Relaxed structures: AlFe2Si

Films of AlFe2Si with (110) faces were cut to different thicknesses. Each has the bulk's composition, and bare surfaces. The in-plane lattice was held at the bulk's, and all atoms relaxed.

AlFe2Si (Fm-3m), relaxed in PBEsol (GPAW):
{"group": "Fm-3m", "cell": {"a": 5.573}, "sites": [["Al", "4a", 0, 0, 0], ["Fe", "8c", 0.25, 0.25, 0.25], ["Si", "4b", 0, 0, 0.5]]}

The (110) surface of AlFe2Si (Fm-3m), 3.9 Å film, relaxed in PBEsol (GPAW) (doubtful):
8
Lattice="3.9406 0 0 0 5.5729 0 0 0 14.963" pbc="T T F"
Al 1.97 2.786 6.122
Si 1.97 0 6.44
Fe 0 1.303 6.667
Fe 0 4.27 6.667
Fe 1.97 1.483 8.296
Fe 1.97 4.089 8.296
Si 0 2.786 8.523
Al 0 0 8.841

The (110) surface of AlFe2Si (Fm-3m), 5.9 Å film, relaxed in PBEsol (GPAW) (doubtful):
12
Lattice="3.9406 0 0 0 5.5729 0 0 0 16.926" pbc="T T F"
Al 1.97 2.786 6.251
Si 1.97 0 6.547
Fe 0 1.357 6.539
Fe 0 4.216 6.539
Al 0 0 8.463
Fe 1.97 1.455 8.463
Si 0 2.786 8.463
Fe 1.97 4.118 8.463
Si 1.97 0 10.379
Fe 0 1.357 10.387
Fe 0 4.216 10.387
Al 1.97 2.786 10.675

The (110) surface of AlFe2Si (Fm-3m), 7.9 Å film, relaxed in PBEsol (GPAW) (doubtful):
16
Lattice="3.9406 0 0 0 5.5729 0 0 0 18.889" pbc="T T F"
Al 1.97 2.786 6.282
Si 1.97 0 6.523
Fe 0 1.353 6.527
Fe 0 4.22 6.527
Si 0 2.786 8.434
Al 0 0 8.475
Fe 1.97 1.412 8.469
Fe 1.97 4.16 8.469
Fe 0 1.374 10.42
Al 1.97 2.786 10.414
Fe 0 4.199 10.42
Si 1.97 0 10.455
Fe 1.97 1.433 12.362
Si 0 2.786 12.366
Fe 1.97 4.14 12.362
Al 0 0 12.607
